Relaxed structures: GaAlN2

In GaAlN2, one Ga atom in 9 (site 1 of 3) was replaced by Si, Zn or Ge. All runs used one cell of 36 atoms, in which the atoms and the lattice relaxed.

Si substituting for Ga (site 1 of 3) in GaAlN2 (Cm), 1 in 9, relaxed in r2SCAN:
36
Lattice="-1.8989 0 7.2042 -5.7795 -4.7138 0.0274 5.7795 -4.7138 -0.0274" pbc="T T T"
N 2.567 -6.275 0.673
N -3.215 -4.714 0.708
N 2.567 -3.153 0.673
N -0.1 -4.714 1.14
N -0.113 -7.864 1.165
N -0.113 -1.563 1.165
Al 0.874 -6.272 1.582
Al -4.9 -4.714 1.606
Al 0.874 -3.156 1.582
Al -1.826 -7.854 2.007
Al -1.805 -4.714 1.991
Al -1.826 -1.574 2.007
N -1.896 -6.283 3.043
N -1.896 -3.144 3.043
N 3.728 -4.714 3.096
N 1.276 -6.154 3.457
N -4.607 -4.714 3.456
N 1.276 -3.274 3.457
Ga -3.6 -6.287 4.006
Si 2.167 -4.714 3.957
Ga -3.6 -3.14 4.006
Ga -0.492 -6.273 4.391
Ga -6.287 -4.714 4.43
Ga -0.492 -3.155 4.391
N -0.6 -7.849 5.519
N -0.623 -4.714 5.523
N -0.6 -1.579 5.519
N 2.387 -4.714 5.724
N -3.358 -6.291 5.928
N -3.358 -3.136 5.928
Ga -2.332 -7.856 6.414
Ga -2.345 -4.714 6.423
Ga -2.332 -1.571 6.414
Al -5.012 -6.285 6.843
Al 0.756 -4.714 6.787
Al -5.012 -3.143 6.843

Si substituting for Ga (site 1 of 3) in GaAlN2 (Cm), 1 in 9, relaxed in PBEsol:
36
Lattice="-1.9011 0 7.2097 -5.7849 -4.7186 0.0278 5.7849 -4.7186 -0.0278" pbc="T T T"
N 2.568 -6.282 0.674
N -3.218 -4.719 0.709
N 2.568 -3.155 0.674
N -0.1 -4.719 1.139
N -0.114 -7.873 1.161
N -0.114 -1.564 1.161
Al 0.873 -6.28 1.583
Al -4.904 -4.719 1.606
Al 0.873 -3.157 1.583
Al -1.829 -7.863 2.009
Al -1.807 -4.719 1.992
Al -1.829 -1.574 2.009
N -1.897 -6.29 3.048
N -1.897 -3.147 3.048
N 3.733 -4.719 3.101
N 1.276 -6.164 3.463
N -4.611 -4.719 3.461
N 1.276 -3.274 3.463
Ga -3.602 -6.293 4.009
Si 2.169 -4.719 3.964
Ga -3.602 -3.144 4.009
Ga -0.492 -6.28 4.395
Ga -6.293 -4.719 4.433
Ga -0.492 -3.158 4.395
N -0.604 -7.857 5.52
N -0.625 -4.719 5.525
N -0.604 -1.58 5.52
N 2.393 -4.719 5.734
N -3.36 -6.297 5.931
N -3.36 -3.14 5.931
Ga -2.335 -7.863 6.418
Ga -2.347 -4.719 6.427
Ga -2.335 -1.574 6.418
Al -5.017 -6.291 6.848
Al 0.757 -4.719 6.794
Al -5.017 -3.146 6.848

Zn substituting for Ga (site 1 of 3) in GaAlN2 (Cm), 1 in 9, relaxed in r2SCAN:
36
Lattice="-1.8957 0 7.2384 -5.7725 -4.7106 0.0268 5.7725 -4.7106 -0.0268" pbc="T T T"
N 2.554 -6.285 0.687
N -3.221 -4.711 0.715
N 2.554 -3.137 0.687
N -0.095 -7.842 1.131
N -0.106 -4.711 1.138
N -0.095 -1.579 1.131
Al 0.87 -6.278 1.59
Al -4.918 -4.711 1.621
Al 0.87 -3.144 1.59
Al -1.802 -7.854 1.997
Al -1.811 -4.711 2.001
Al -1.802 -1.567 1.997
N 3.927 -4.711 2.991
N -1.907 -6.279 3.058
N -1.907 -3.142 3.058
N 1.156 -6.323 3.432
N 1.156 -3.098 3.432
N -4.58 -4.711 3.479
Ga -3.598 -6.29 4.026
Zn 2.192 -4.711 4.003
Ga -3.598 -3.131 4.026
Ga -0.499 -6.28 4.408
Ga -6.285 -4.711 4.428
Ga -0.499 -3.141 4.408
N -0.607 -7.853 5.547
N -0.607 -1.569 5.547
N -0.608 -4.711 5.551
N -3.352 -6.28 5.952
N 2.428 -4.711 5.979
N -3.352 -3.141 5.952
Ga -2.334 -7.857 6.453
Ga -2.332 -4.711 6.457
Ga -2.334 -1.564 6.453
Al -5.014 -6.281 6.88
Al 0.772 -4.711 6.856
Al -5.014 -3.141 6.88

Zn substituting for Ga (site 1 of 3) in GaAlN2 (Cm), 1 in 9, relaxed in PBEsol:
36
Lattice="-1.8949 0 7.2405 -5.7733 -4.7175 0.026 5.7733 -4.7175 -0.026" pbc="T T T"
N 2.555 -6.293 0.687
N -3.222 -4.718 0.715
N 2.555 -3.142 0.687
N -0.095 -7.853 1.128
N -0.106 -4.718 1.136
N -0.095 -1.582 1.128
Al 0.869 -6.285 1.592
Al -4.921 -4.718 1.621
Al 0.869 -3.15 1.592
Al -1.803 -7.865 1.999
Al -1.812 -4.718 2.003
Al -1.803 -1.57 1.999
N 3.926 -4.718 2.996
N -1.905 -6.289 3.062
N -1.905 -3.146 3.062
N 1.163 -6.328 3.438
N 1.163 -3.107 3.438
N -4.578 -4.718 3.482
Ga -3.598 -6.3 4.027
Zn 2.194 -4.718 4.002
Ga -3.598 -3.135 4.027
Ga -0.496 -6.289 4.41
Ga -6.284 -4.718 4.431
Ga -0.496 -3.146 4.41
N -0.609 -7.864 5.546
N -0.609 -1.571 5.546
N -0.61 -4.718 5.551
N -3.351 -6.289 5.952
N 2.431 -4.718 5.972
N -3.351 -3.146 5.952
Ga -2.335 -7.868 6.453
Ga -2.333 -4.718 6.458
Ga -2.335 -1.567 6.453
Al -5.016 -6.29 6.883
Al 0.772 -4.718 6.857
Al -5.016 -3.145 6.883

Ge substituting for Ga (site 1 of 3) in GaAlN2 (Cm), 1 in 9, relaxed in r2SCAN:
36
Lattice="-1.9063 0 7.2355 -5.7981 -4.7291 0.0286 5.7981 -4.7291 -0.0286" pbc="T T T"
N 2.566 -6.305 0.684
N -3.227 -4.729 0.712
N 2.566 -3.153 0.684
N -0.097 -4.729 1.143
N -0.102 -7.885 1.153
N -0.102 -1.574 1.153
Al 0.868 -6.305 1.578
Al -4.92 -4.729 1.616
Al 0.868 -3.153 1.578
Al -1.813 -7.871 1.994
Al -1.812 -4.729 1.998
Al -1.813 -1.587 1.994
N 3.845 -4.729 3.045
N -1.912 -6.305 3.051
N -1.912 -3.153 3.051
N 1.212 -6.271 3.452
N -4.611 -4.729 3.471
N 1.212 -3.187 3.452
Ga -3.613 -6.295 4.021
Ge 2.175 -4.729 3.989
Ga -3.613 -3.163 4.021
Ga -0.517 -6.306 4.412
Ga -6.29 -4.729 4.445
Ga -0.517 -3.152 4.412
N -0.607 -7.881 5.546
N -0.613 -4.729 5.545
N -0.607 -1.577 5.546
N 2.418 -4.729 5.884
N -3.368 -6.308 5.953
N -3.368 -3.151 5.953
Ga -2.336 -7.873 6.453
Ga -2.349 -4.729 6.45
Ga -2.336 -1.585 6.453
Al -5.031 -6.303 6.874
Al 0.75 -4.729 6.851
Al -5.031 -3.155 6.874

Ge substituting for Ga (site 1 of 3) in GaAlN2 (Cm), 1 in 9, relaxed in PBEsol:
36
Lattice="-1.9075 0 7.2394 -5.8031 -4.7348 0.0282 5.8031 -4.7348 -0.0282" pbc="T T T"
N 2.568 -6.313 0.685
N -3.23 -4.735 0.712
N 2.568 -3.156 0.685
N -0.098 -4.735 1.141
N -0.104 -7.895 1.15
N -0.104 -1.575 1.15
Al 0.868 -6.314 1.579
Al -4.924 -4.735 1.616
Al 0.868 -3.156 1.579
Al -1.816 -7.881 1.996
Al -1.814 -4.735 1.999
Al -1.816 -1.588 1.996
N -1.912 -6.312 3.056
N 3.849 -4.735 3.051
N -1.912 -3.157 3.056
N 1.213 -6.281 3.457
N -4.615 -4.735 3.475
N 1.213 -3.188 3.457
Ga -3.615 -6.302 4.023
Ge 2.176 -4.735 3.993
Ga -3.615 -3.168 4.023
Ga -0.516 -6.314 4.415
Ga -6.295 -4.735 4.447
Ga -0.516 -3.156 4.415
N -0.609 -7.89 5.547
N -0.615 -4.735 5.546
N -0.609 -1.579 5.547
N 2.424 -4.735 5.889
N -3.368 -6.315 5.954
N -3.368 -3.155 5.954
Ga -2.337 -7.882 6.455
Ga -2.35 -4.735 6.452
Ga -2.337 -1.587 6.455
Al -5.034 -6.311 6.877
Al 0.751 -4.735 6.855
Al -5.034 -3.159 6.877
